Relaxed structures: SiSe2

The crystal structure of SiSe2 was changed from I-42d to trigonal prismatic (2H) or octahedral (1T). The composition was held, and the atoms and the lattice relaxed within each structure's symmetry.

SiSe2 (I-42d), relaxed in rev-vdW-DF2 (VASP):
{"group": "I-42d", "cell": {"a": 5.743, "c": 9.297}, "sites": [["Se", "8d", 0.2416, 0.25, 0.125], ["Si", "4a", 0, 0, 0]]}

SiSe2 (I-42d), relaxed in HSE06+D3(BJ) (VASP):
{"group": "I-42d", "cell": {"a": 5.595, "c": 9.227}, "sites": [["Se", "8d", 0.2439, 0.25, 0.125], ["Si", "4a", 0, 0, 0]]}

SiSe2 (P63/mmc), unstable to distortion according to a learned potential, relaxed in rev-vdW-DF2 (VASP):
{"group": "P6_3/mmc", "cell": {"a": 3.513, "c": 11.467}, "sites": [["Se", "4f", "1/3", "2/3", 0.6114], ["Si", "2c", "1/3", "2/3", 0.25]]}

SiSe2 (P63/mmc), unstable to distortion according to a learned potential, relaxed in r2SCAN+D3(BJ) (GPAW) (doubtful: it relaxed to a cell whose proportions differ from the given one's by over 8%):
{"group": "P6_3/mmc", "cell": {"a": 3.419, "c": 12.41}, "sites": [["Se", "4f", "1/3", "2/3", 0.6233], ["Si", "2c", "1/3", "2/3", 0.25]]}

SiSe2 (P63/mmc), unstable to distortion according to a learned potential, relaxed in HSE06+D3(BJ) (VASP) (doubtful: it relaxed to a cell whose proportions differ from the given one's by over 8%):
{"group": "P6_3/mmc", "cell": {"a": 3.366, "c": 12.046}, "sites": [["Se", "4f", "1/3", "2/3", 0.6212], ["Si", "2c", "1/3", "2/3", 0.25]]}

SiSe2 (P63/mmc), unstable to distortion according to a learned potential, relaxed in LDA (SIESTA):
{"group": "P6_3/mmc", "cell": {"a": 3.481, "c": 11.302}, "sites": [["Se", "4f", "1/3", "2/3", 0.6095], ["Si", "2c", "1/3", "2/3", 0.25]]}

SiSe2 (P-3m1), relaxed in rev-vdW-DF2 (VASP):
{"group": "P-3m1", "cell": {"a": 3.503, "c": 6.11}, "sites": [["Se", "2d", "1/3", "2/3", 0.2364], ["Si", "1a", 0, 0, 0]]}

SiSe2 (P-3m1), relaxed in LDA (GPAW):
{"group": "P-3m1", "cell": {"a": 3.449, "c": 5.985}, "sites": [["Se", "2d", "1/3", "2/3", 0.2383], ["Si", "1a", 0, 0, 0]]}

SiSe2 (P-3m1), relaxed in HSE06+D3(BJ) (VASP):
{"group": "P-3m1", "cell": {"a": 3.43, "c": 5.904}, "sites": [["Se", "2d", "1/3", "2/3", 0.2387], ["Si", "1a", 0, 0, 0]]}
